Relaxed structures: In5Bi2Te

One point defect at a time was put into In5Bi2Te: In vacancy (next to 4 In and 1 Te); Bi vacancy. The perfect cell has 32 atoms. Its lattice was held, and the atoms relaxed.

In5Bi2Te (Fmm2), relaxed in r2SCAN:
{"group": "Fmm2", "cell": {"a": 11.453, "b": 12.278, "c": 6.753}, "sites": [["Bi", "8b", 0.25, 0.25, 0.117], ["In", "4a", 0, 0, 0.4118], ["In", "8c", 0, 0.2467, 0.356], ["In", "8d", 0.2417, 0, 0.205], ["Te", "4a", 0, 0, 0.863]]}

In5Bi2Te (Fmm2), relaxed in PBEsol:
{"group": "Fmm2", "cell": {"a": 11.366, "b": 11.991, "c": 6.663}, "sites": [["Bi", "8b", 0.25, 0.25, 0.101], ["In", "4a", 0, 0, 0.4357], ["In", "8c", 0, 0.2451, 0.3292], ["In", "8d", 0.241, 0, 0.2223], ["Te", "4a", 0, 0, 0.8901]]}

A neutral In vacancy (next to 4 In and 1 Te) in In5Bi2Te (Fmm2), 32-atom cell, relaxed in r2SCAN:
{"group": "Imm2", "cell": {"a": 11.453, "b": 12.278, "c": 13.506}, "sites": [["Bi", "8e", 0.2492, 0.2502, 0.0776], ["Bi", "8e", 0.2493, 0.2463, 0.331], ["In", "2a", 0, 0, 0.4332], ["In", "2a", 0, 0, 0.9407], ["In", "2b", 0, 0.5, 0.1839], ["In", "4c", 0.2305, 0.5, 0.7659], ["In", "4c", 0.2424, 0.5, 0.2897], ["In", "4c", 0.2431, 0, 0.5336], ["In", "4c", 0.2468, 0.5, 0.5354], ["In", "4d", 0, 0.2483, 0.9523], ["In", "4d", 0, 0.2502, 0.4524], ["In", "4d", 0, 0.2512, 0.2029], ["In", "4d", 0, 0.2544, 0.7017], ["Te", "2a", 0, 0, 0.2107], ["Te", "2a", 0, 0, 0.7128], ["Te", "2b", 0, 0.5, 0.452], ["Te", "2b", 0, 0.5, 0.9521]]}

A neutral In vacancy (next to 4 In and 1 Te) in In5Bi2Te (Fmm2), 32-atom cell, relaxed in PBEsol:
{"group": "Imm2", "cell": {"a": 11.366, "b": 11.991, "c": 13.326}, "sites": [["Bi", "8e", 0.2463, 0.2467, 0.3382], ["Bi", "8e", 0.2473, 0.2511, 0.0863], ["In", "2a", 0, 0, 0.4174], ["In", "2a", 0, 0, 0.9255], ["In", "2b", 0, 0.5, 0.1709], ["In", "4c", 0.2195, 0.5, 0.7565], ["In", "4c", 0.2412, 0, 0.5181], ["In", "4c", 0.242, 0.5, 0.2756], ["In", "4c", 0.2499, 0.5, 0.5226], ["In", "4d", 0, 0.2464, 0.9681], ["In", "4d", 0, 0.2494, 0.4726], ["In", "4d", 0, 0.2528, 0.2203], ["In", "4d", 0, 0.2662, 0.7169], ["Te", "2a", 0, 0, 0.197], ["Te", "2a", 0, 0, 0.6999], ["Te", "2b", 0, 0.5, 0.4393], ["Te", "2b", 0, 0.5, 0.9388]]}

A neutral Bi vacancy in In5Bi2Te (Fmm2), 32-atom cell, relaxed in r2SCAN:
31
Lattice="-6.7324 6.139 5.751 -6.7324 -6.139 5.751 6.774 6.139 5.702" pbc="T T T"
In -1.155 0.003 2.714
Bi -5.994 -3.07 5.522
Bi -6.007 3.07 5.522
Bi -2.684 3.07 5.51
Bi 0.724 3.07 5.498
In -3.185 -0.033 5.676
In -4.213 -3.023 8.33
In -0.853 3.095 8.348
In -1.135 6.136 8.296
In -7.606 -3.095 8.411
Te -7.674 0.014 8.403
In -4.638 0.025 8.448
Te -0.921 -0.014 8.356
In 2.541 3.023 8.404
In -7.521 3.105 8.427
In -4.293 3.071 8.444
Te 2.559 6.126 8.372
Te -4.194 6.153 8.362
In -9.919 0.033 11.099
In 0.17 6.148 11.13
In -3.158 0.027 11.198
Bi -2.515 3.07 11.236
In -6.408 6.068 11.175
Bi -2.605 9.209 11.237
In -6.408 0.071 11.326
Bi -9.234 3.07 11.261
In -3.157 6.112 11.28
In -4.273 3.068 14.041
In -4.617 6.114 14.04
In -7.5 3.034 14.082
In -6.561 6.13 17.074

A neutral Bi vacancy in In5Bi2Te (Fmm2), 32-atom cell, relaxed in PBEsol:
31
Lattice="-6.6424 5.9957 5.7074 -6.6424 -5.9957 5.7074 6.6837 5.9957 5.659" pbc="T T T"
In -1.359 0.011 2.675
Bi -5.76 -2.998 5.48
Bi -5.852 2.998 5.48
Bi -2.53 2.998 5.468
Bi 0.781 2.998 5.456
In -3.245 -0.036 5.594
In -7.287 -3.029 8.338
In -3.918 -2.985 8.282
Te -7.784 0 8.301
In -4.751 -0.044 8.319
Te -1.121 0 8.333
In -0.624 3.029 8.292
In 2.746 2.985 8.324
Te -4.378 5.966 8.32
In -1.338 5.985 8.253
Te 2.285 6.025 8.288
In -3.999 2.926 8.386
In -7.165 3.039 8.435
In 0.065 5.995 11.017
In -9.888 0.036 11.054
In -3.263 0.029 11.062
In -6.471 5.814 11.099
In -6.471 0.181 11.233
Bi -8.939 2.998 11.175
Bi -2.372 2.998 11.151
In -3.262 5.966 11.246
Bi -2.466 8.994 11.151
In -7.145 2.957 13.901
In -3.979 3.07 13.928
In -4.73 6.04 14
In -6.576 5.997 16.974
